Tetragonal NbNi2Ag from first principles

NbNi2Ag was derived from VPd2Ag (P4/mmm) by replacing Pd by Ni, then replacing V by Nb.

How was it computed?
Our DFT code relaxed the cell in r2SCAN, with our DFT code's soft PAW datasets, plane waves to 500 eV, Gaussian smearing of 0.1 eV. A copy was also relaxed with the hybrid HSE06 (our DFT code) and PBEsol (our DFT code).

Computing times, on virtual CPUs of a shared Intel Xeon server
Method | k-points | One run
r2SCAN (our DFT code) | 15×15×6 | 1.8 min on 1 CPU
PBEsol (our DFT code) | 15×15×6 | 76 s on 1 CPU
r2SCAN+rVV10 (our DFT code) | 15×15×6 | 3.1 min on 1 CPU
HSE06 (our DFT code) | 12×12×5 | 95 s on 4 CPUs
RPA@r2SCAN (VASP) | n/a | not given
One run is the wall time to compute the 4-atom cell from scratch, at fixed geometry with those k-points, plus any analysis of its bands, orbitals and charges, which differs between methods. The RPA's time for a cell covers about twenty starts of its program, on the primitive cell and several k-meshes, which count as one run.

A machine-learned potential finds that this structure, once disturbed, distorts and gains at least 7 meV per atom. The properties listed below are for a state with no moment on Ni. HSE06 tends to make a metal's bands too wide and its moments too large, so a GGA is often nearer to measurement. The density of states is a broadened average over interpolated bands, and can be 20% or more from the value at the Fermi level itself.

What does the calculation predict?
Property | r2SCAN | HSE06 | PBEsol
Formation energy (eV/atom) | 0.055 | 0.102 | 0.002
Volume per atom (Å³) | 13.98 | 14.01 | 13.69
Bulk modulus (GPa) | n/a | n/a | 177
Density of states at E_F (states/eV per atom) | 0.74 | 0.49 | 0.78
Shear modulus (GPa) | n/a | n/a | 50
Debye temperature from elasticity (K) | n/a | n/a | 320

It has no band gap in r2SCAN, and the states at the Fermi level are mainly Ni d and Nb d. It has none in HSE06 either.

What is known of its stability?
At 0 K, r2SCAN finds no imaginary vibration at the zone centre. In r2SCAN it is unstable against its elements. The RPA's numerical error is about 5 meV per atom in a crystal with a clear gap and 15 in one without, or at times three times that, so it doesn't resolve smaller differences. Its formation energies count from magnetic elements whose own energies can be 0.1 to 0.2 eV per atom off. In RPA@r2SCAN (VASP), at the r2SCAN geometry, this crystal's formation energy from the elements is 0.034 eV/atom.

Where are the atoms?
data_NbNi2Ag
_symmetry_space_group_name_H-M 'P4/mmm'
_symmetry_Int_Tables_number 123
_cell_length_a 2.788
_cell_length_b 2.788
_cell_length_c 7.193
_cell_angle_alpha 90
_cell_angle_beta 90
_cell_angle_gamma 90
loop_
_atom_site_label
_atom_site_fract_x
_atom_site_fract_y
_atom_site_fract_z
Nb1 0 0 0
Ni1 0.5 0.5 0.2445
Ag1 0 0 0.5